Relaxed structures: InGaSe2

Sheets with different numbers of (0001) layers were taken from layered InGaSe2, stacked as in the bulk. Each sheet stands free in vacuum, and its atoms and in-plane lattice relaxed.

InGaSe2 (P3m1), relaxed in PBE+D3(BJ) (Quantum ESPRESSO):
{"group": "P3m1", "cell": {"a": 3.893, "c": 16.25}, "sites": [["Ga", "1a", 0, 0, 0.5871], ["Ga", "1b", "1/3", "2/3", 0.9129], ["In", "1a", 0, 0, 0.4258], ["In", "1b", "1/3", "2/3", 0.0742], ["Se", "1b", "1/3", "2/3", 0.3422], ["Se", "1b", "1/3", "2/3", 0.6565], ["Se", "1c", "2/3", "1/3", 0.158], ["Se", "1c", "2/3", "1/3", 0.8434]]}

A sheet of InGaSe2 (P3m1), 2 layers, relaxed in PBE+D3(BJ) (Quantum ESPRESSO):
8
Lattice="3.8876 0 0 -1.9438 3.3667 0 0 0 26.2821" pbc="T T F"
Se 0 2.244 6.482
In 0 0 7.849
Ga 0 0 10.472
Se 0 2.244 11.606
Se 1.944 1.122 14.673
Ga 0 2.244 15.809
In 0 2.244 18.432
Se 1.944 1.122 19.799
